Relaxed structures: SnPbGe2Se4

One point defect at a time was put into SnPbGe2Se4: Pb vacancy; Ge vacancy (site 1 of 2); Cu interstitial. The perfect cell has 32 atoms. Its lattice was held, and the atoms relaxed.

A neutral Pb vacancy in SnPbGe2Se4 (Pm), 32-atom cell, relaxed in rVV10:
31
Lattice="-0.0121 0 -9.0598 -0.0061 -8.2496 -4.5299 -11.64 0 -0.0153" pbc="T T T"
Se -7.344 -7.218 -12.624
Sn -4.433 -7.218 -12.633
Se -1.329 -7.218 -12.276
Ge -1.472 -5.262 -10.489
Se -4.196 -5.166 -10.196
Ge -7.539 -5.207 -10.094
Se -10.089 -5.182 -10.006
Se -7.222 -7.218 -8.28
Sn -4.409 -7.218 -8.215
Se -7.204 -3.077 -8.231
Sn -4.387 -3.103 -8.215
Pb -10.201 -3.099 -7.754
Pb -10.231 -7.218 -7.738
Se -1.506 -3.072 -7.562
Se -1.521 -7.218 -7.499
Ge -1.466 -0.925 -5.959
Ge -1.561 -5.194 -5.72
Se -4.19 -1.022 -5.666
Se -4.209 -5.155 -5.641
Ge -7.533 -0.98 -5.564
Se -10.024 -5.166 -5.545
Se -10.083 -1.005 -5.476
Ge -7.487 -5.223 -5.389
Se -7.198 -3.111 -3.702
Sn -4.381 -3.084 -3.685
Pb -10.195 -3.088 -3.224
Se -1.5 -3.116 -3.032
Ge -1.555 -0.994 -1.19
Se -4.203 -1.032 -1.111
Se -10.018 -1.022 -1.015
Ge -7.481 -0.964 -0.859

A neutral Ge vacancy (site 1 of 2) in SnPbGe2Se4 (Pm), 32-atom cell, relaxed in rVV10:
31
Lattice="-0.0121 0 -9.0598 -0.0061 -8.2496 -4.5299 -11.64 0 -0.0153" pbc="T T T"
Pb -10.35 -7.202 -13.017
Sn -4.279 -7.194 -11.83
Se -1.554 -7.39 -11.469
Se -9.883 -5.156 -10.954
Ge -7.331 -5.156 -10.698
Se -3.686 -5.156 -9.361
Se -4.153 -0.98 -9.347
Se -7.381 -7.239 -8.995
Se -7.381 -3.073 -8.995
Pb -10.511 -7.224 -8.501
Pb -10.511 -3.088 -8.501
Sn -4.612 -7.132 -7.642
Sn -4.612 -3.18 -7.642
Se -1.678 -7.141 -6.841
Se -1.678 -3.171 -6.841
Se -9.859 -5.156 -6.503
Se -9.884 -1.043 -6.471
Ge -7.329 -1.073 -6.156
Ge -7.312 -5.156 -6.122
Ge -1.583 -1.092 -5.228
Ge -1.572 -5.156 -5.125
Se -4.147 -1.082 -4.817
Se -4.092 -5.156 -4.715
Se -7.345 -7.197 -4.42
Se -7.345 -3.115 -4.42
Pb -10.338 -3.11 -3.957
Sn -4.267 -3.118 -2.77
Se -1.542 -2.922 -2.409
Se -9.878 -1.019 -1.941
Ge -7.323 -0.99 -1.627
Ge -1.577 -0.97 -0.698

A neutral Cu interstitial in SnPbGe2Se4 (Pm), 32-atom cell, relaxed in rVV10:
33
Lattice="-0.0121 0 -9.0598 -0.0061 -8.2496 -4.5299 -11.64 0 -0.0153" pbc="T T T"
Sn -4.552 -7.282 -11.831
Se -1.657 -7.284 -11.345
Se -9.796 -5.21 -11.088
Ge -7.266 -5.217 -10.639
Ge -1.512 -5.21 -9.703
Ge -1.539 -1.103 -9.65
Se -4.026 -5.214 -9.214
Se -4.07 -1.104 -9.209
Se -7.516 -3.107 -9.044
Se -7.431 -7.111 -8.794
Pb -10.53 -7.286 -8.656
Pb -10.485 -3.143 -8.666
Sn -4.446 -7.278 -7.292
Sn -4.238 -3.159 -7.303
Se -1.624 -7.283 -6.76
Cu -6.795 -3.4 -6.771
Se -1.511 -3.152 -6.676
Se -10.003 -5.23 -6.568
Se -9.858 -1.07 -6.553
Ge -7.518 -5.674 -6.52
Ge -7.333 -0.936 -6.133
Ge -1.557 -5.244 -4.965
Ge -1.532 -1.061 -5.021
Se -4.096 -5.224 -4.682
Se -4.068 -1.076 -4.693
Se -7.401 -7.305 -4.564
Se -7.338 -2.921 -4.462
Pb -10.415 -7.287 -4.061
Pb -10.322 -3.153 -4.109
Sn -4.56 -3.15 -2.801
Se -1.629 -3.153 -2.327
Se -9.877 -1.06 -2.043
Ge -7.326 -1.061 -1.748
